Relaxed structures: Ga13C2

The outermost plane of Ga on both faces of a (0001) film of Ga13C2 was replaced by Al, In or Sn. The film has 30 atoms in its cell. They relaxed, at the in-plane lattice that an earlier step gave it.

A (0001) film of Ga13C2, about 12 Å thick, relaxed in PBEsol (GPAW):
30
Lattice="7.604 0 0 -3.802 6.5852 0 0 0 24.0102" pbc="T T F"
Ga 2.086 1.204 6.735
Ga 5.518 1.204 6.735
Ga 3.802 4.176 6.735
C 3.802 2.195 6.997
Ga 0 1.559 8.013
Ga -2.452 5.806 8.013
Ga 2.452 5.806 8.013
Ga 3.802 2.195 8.987
Ga 0 2.88 10.051
Ga -1.308 5.145 10.051
Ga 1.308 5.145 10.051
C 3.802 2.195 10.917
Ga 3.802 0.296 11.56
Ga 2.157 3.145 11.56
Ga 5.447 3.145 11.56
Ga 0 1.899 12.45
Ga -2.157 5.635 12.45
Ga 2.157 5.635 12.45
C 0 0 13.093
Ga -1.308 3.635 13.96
Ga 1.308 3.635 13.96
Ga 0 5.901 13.96
Ga 0 0 15.023
Ga 3.802 0.636 15.998
Ga 2.452 2.974 15.998
Ga 5.152 2.974 15.998
C 0 0 17.013
Ga 1.716 0.991 17.275
Ga 5.888 0.991 17.275
Ga 3.802 4.604 17.275

A (0001) film of Ga13C2, about 12 Å thick, with Al for the outermost Ga, relaxed in PBEsol (GPAW):
30
Lattice="7.604 0 0 -3.802 6.5852 0 0 0 23.5388" pbc="T T F"
Al 2.124 1.226 6.516
Al 5.48 1.226 6.516
Al 3.802 4.133 6.516
C 3.802 2.195 6.753
Ga 0 1.56 7.776
Ga -2.451 5.805 7.776
Ga 2.451 5.805 7.776
Ga 3.802 2.195 8.76
Ga 0 2.874 9.819
Ga -1.313 5.148 9.819
Ga 1.313 5.148 9.819
C 3.802 2.195 10.688
Ga 3.802 0.291 11.322
Ga 2.153 3.147 11.322
Ga 5.451 3.147 11.322
Ga 0 1.904 12.216
Ga -2.153 5.633 12.216
Ga 2.153 5.633 12.216
C 0 0 12.851
Ga -1.313 3.632 13.72
Ga 1.313 3.632 13.72
Ga 0 5.906 13.72
Ga 0 0 14.779
Ga 3.802 0.635 15.763
Ga 2.451 2.975 15.763
Ga 5.153 2.975 15.763
C 0 0 16.786
Al 1.678 0.969 17.023
Al 5.926 0.969 17.023
Al 3.802 4.647 17.023

A (0001) film of Ga13C2, about 12 Å thick, with In for the outermost Ga, relaxed in PBEsol (GPAW):
30
Lattice="7.604 0 0 -3.802 6.5852 0 0 0 23.5388" pbc="T T F"
In 1.941 1.121 6.18
In 5.663 1.121 6.18
In 3.802 4.344 6.18
C 3.802 2.195 6.557
Ga 0 1.527 7.956
Ga -2.48 5.822 7.956
Ga 2.48 5.822 7.956
Ga 3.802 2.195 8.562
Ga 0 2.887 9.902
Ga -1.301 5.142 9.902
Ga 1.301 5.142 9.902
C 3.802 2.195 10.53
Ga 3.802 0.34 11.293
Ga 2.195 3.123 11.293
Ga 5.409 3.123 11.293
Ga 0 1.855 12.246
Ga -2.195 5.657 12.246
Ga 2.195 5.657 12.246
C 0 0 13.009
Ga -1.301 3.639 13.637
Ga 1.301 3.639 13.637
Ga 0 5.893 13.637
Ga 0 0 14.977
Ga 3.802 0.668 15.583
Ga 2.48 2.958 15.583
Ga 5.124 2.958 15.583
C 0 0 16.982
In 1.861 1.075 17.359
In 5.743 1.075 17.359
In 3.802 4.436 17.359

A (0001) film of Ga13C2, about 12 Å thick, with Sn for the outermost Ga, relaxed in PBEsol (GPAW):
30
Lattice="7.604 0 0 -3.802 6.5852 0 0 0 23.5388" pbc="T T F"
Sn 2.142 1.237 5.927
Sn 5.462 1.237 5.927
Sn 3.802 4.112 5.927
C 3.802 2.195 7.042
Ga 0 1.582 7.661
Ga -2.432 5.794 7.661
Ga 2.432 5.794 7.661
Ga 3.802 2.195 8.924
Ga 0 2.866 9.751
Ga -1.32 5.152 9.751
Ga 1.32 5.152 9.751
C 3.802 2.195 10.844
Ga 3.802 0.262 11.337
Ga 2.128 3.161 11.337
Ga 5.476 3.161 11.337
Ga 0 1.933 12.201
Ga -2.128 5.619 12.201
Ga 2.128 5.619 12.201
C 0 0 12.695
Ga -1.32 3.628 13.787
Ga 1.32 3.628 13.787
Ga 0 5.914 13.787
Ga 0 0 14.615
Ga 3.802 0.613 15.878
Ga 2.432 2.986 15.878
Ga 5.172 2.986 15.878
C 0 0 16.497
Sn 1.66 0.958 17.612
Sn 5.944 0.958 17.612
Sn 3.802 4.669 17.612
